Relaxed structures: LiMgPdSn

In LiMgPdSn, every Pd atom was replaced by Pt or Au. Each began in the structure of LiMgPdSn, and the atoms and the lattice relaxed within its symmetry.

LiMgPtSn (F-43m), relaxed in PBE (SIESTA):
{"group": "F-43m", "cell": {"a": 6.519}, "sites": [["Li", "4c", 0.25, 0.25, 0.25], ["Mg", "4b", 0, 0, 0.5], ["Pt", "4d", 0.25, 0.25, 0.75], ["Sn", "4a", 0, 0, 0]]}

LiMgAuSn (F-43m), unstable to distortion according to a learned potential, relaxed in PBE (ABINIT):
{"group": "F-43m", "cell": {"a": 6.708}, "sites": [["Au", "4d", 0.25, 0.25, 0.75], ["Li", "4c", 0.25, 0.25, 0.25], ["Mg", "4b", 0, 0, 0.5], ["Sn", "4a", 0, 0, 0]]}

LiMgAuSn (F-43m), held on the lattice of LiMgPdSn, relaxed in PBEsol (VASP):
{"group": "F-43m", "cell": {"a": 6.426}, "sites": [["Au", "4d", 0.25, 0.25, 0.75], ["Li", "4c", 0.25, 0.25, 0.25], ["Mg", "4b", 0, 0, 0.5], ["Sn", "4a", 0, 0, 0]]}

LiMgAuSn (F-43m), held on the lattice of LiMgPdSn, relaxed in PBE (SIESTA):
{"group": "F-43m", "cell": {"a": 6.545}, "sites": [["Au", "4d", 0.25, 0.25, 0.75], ["Li", "4c", 0.25, 0.25, 0.25], ["Mg", "4b", 0, 0, 0.5], ["Sn", "4a", 0, 0, 0]]}
